Relaxed structures: Be3ZnO4

In Be3ZnO4, one Zn atom in 4 was replaced by Al or Hg. All runs used one cell of 32 atoms, in which the atoms and the lattice relaxed.

Be3ZnO4 (I-42m), relaxed in B3PW91 (VASP):
{"group": "I-42m", "cell": {"a": 4.031, "c": 7.864}, "sites": [["Be", "2b", 0, 0, 0.5], ["Be", "4d", 0, 0.5, 0.25], ["O", "8i", 0.2204, 0.2204, 0.6371], ["Zn", "2a", 0, 0, 0]]}

Al substituting for Zn in Be3ZnO4 (I-42m), 1 in 4, relaxed in r2SCAN (our DFT code):
{"group": "I-4m2", "cell": {"a": 5.703, "c": 15.791}, "sites": [["Al", "2a", 0, 0, 0], ["Be", "4e", 0, 0, 0.2505], ["Be", "4f", 0, 0.5, 0.5038], ["Be", "16j", 0.2447, 0.2511, 0.626], ["O", "8i", 0, 0.2179, 0.8193], ["O", "8i", 0, 0.2219, 0.3211], ["O", "8i", 0, 0.2639, 0.0615], ["O", "8i", 0, 0.2807, 0.5694], ["Zn", "2b", 0, 0, 0.5], ["Zn", "2c", 0, 0.5, 0.25], ["Zn", "2d", 0, 0.5, 0.75]]}

Al substituting for Zn in Be3ZnO4 (I-42m), 1 in 4, relaxed in PBEsol (our DFT code):
{"group": "I-4m2", "cell": {"a": 5.704, "c": 15.788}, "sites": [["Al", "2a", 0, 0, 0], ["Be", "4e", 0, 0, 0.2506], ["Be", "4f", 0, 0.5, 0.5035], ["Be", "16j", 0.2451, 0.251, 0.626], ["O", "8i", 0, 0.218, 0.8192], ["O", "8i", 0, 0.2218, 0.3209], ["O", "8i", 0, 0.2649, 0.0621], ["O", "8i", 0, 0.2807, 0.5694], ["Zn", "2b", 0, 0, 0.5], ["Zn", "2c", 0, 0.5, 0.25], ["Zn", "2d", 0, 0.5, 0.75]]}

Al substituting for Zn in Be3ZnO4 (I-42m), 1 in 4, relaxed in HSE06 (our DFT code):
{"group": "I-4m2", "cell": {"a": 5.698, "c": 15.774}, "sites": [["Al", "2a", 0, 0, 0], ["Be", "4e", 0, 0, 0.2506], ["Be", "4f", 0, 0.5, 0.5039], ["Be", "16j", 0.2448, 0.2513, 0.6259], ["O", "8i", 0, 0.2177, 0.8193], ["O", "8i", 0, 0.2217, 0.3212], ["O", "8i", 0, 0.2642, 0.0615], ["O", "8i", 0, 0.2808, 0.5694], ["Zn", "2b", 0, 0, 0.5], ["Zn", "2c", 0, 0.5, 0.25], ["Zn", "2d", 0, 0.5, 0.75]]}

Hg substituting for Zn in Be3ZnO4 (I-42m), 1 in 4, relaxed in r2SCAN (our DFT code):
{"group": "I-4m2", "cell": {"a": 5.771, "c": 15.741}, "sites": [["Be", "4e", 0, 0, 0.2478], ["Be", "4f", 0, 0.5, 0.0027], ["Be", "16j", 0.2467, 0.2471, 0.3724], ["Hg", "2a", 0, 0, 0], ["O", "8i", 0, 0.2163, 0.3154], ["O", "8i", 0, 0.2233, 0.8186], ["O", "8i", 0, 0.2789, 0.5677], ["O", "8i", 0, 0.2979, 0.0776], ["Zn", "2b", 0, 0, 0.5], ["Zn", "2c", 0, 0.5, 0.25], ["Zn", "2d", 0, 0.5, 0.75]]}

Hg substituting for Zn in Be3ZnO4 (I-42m), 1 in 4, relaxed in PBEsol (our DFT code):
{"group": "I-4m2", "cell": {"a": 5.765, "c": 15.752}, "sites": [["Be", "4e", 0, 0, 0.2478], ["Be", "4f", 0, 0.5, 0.0024], ["Be", "16j", 0.2469, 0.2469, 0.6275], ["Hg", "2a", 0, 0, 0], ["O", "8i", 0, 0.2163, 0.3155], ["O", "8i", 0, 0.2232, 0.8187], ["O", "8i", 0, 0.279, 0.5678], ["O", "8i", 0, 0.298, 0.0775], ["Zn", "2b", 0, 0, 0.5], ["Zn", "2c", 0, 0.5, 0.25], ["Zn", "2d", 0, 0.5, 0.75]]}

Hg substituting for Zn in Be3ZnO4 (I-42m), 1 in 4, relaxed in HSE06 (our DFT code):
{"group": "I-4m2", "cell": {"a": 5.764, "c": 15.724}, "sites": [["Be", "4e", 0, 0, 0.248], ["Be", "4f", 0, 0.5, 0.0026], ["Be", "16j", 0.2468, 0.2473, 0.3725], ["Hg", "2a", 0, 0, 0], ["O", "8i", 0, 0.2162, 0.3156], ["O", "8i", 0, 0.2228, 0.8187], ["O", "8i", 0, 0.2792, 0.5678], ["O", "8i", 0, 0.2973, 0.0772], ["Zn", "2b", 0, 0, 0.5], ["Zn", "2c", 0, 0.5, 0.25], ["Zn", "2d", 0, 0.5, 0.75]]}

Hg substituting for Zn in Be3ZnO4 (I-42m), 1 in 4, relaxed in B3PW91 (VASP):
{"group": "I-4m2", "cell": {"a": 5.783, "c": 15.799}, "sites": [["Be", "4e", 0, 0, 0.2479], ["Be", "4f", 0, 0.5, 0.0026], ["Be", "16j", 0.2467, 0.2473, 0.3724], ["Hg", "2a", 0, 0, 0], ["O", "8i", 0, 0.2159, 0.3156], ["O", "8i", 0, 0.2227, 0.8187], ["O", "8i", 0, 0.2794, 0.5678], ["O", "8i", 0, 0.298, 0.0774], ["Zn", "2b", 0, 0, 0.5], ["Zn", "2c", 0, 0.5, 0.25], ["Zn", "2d", 0, 0.5, 0.75]]}
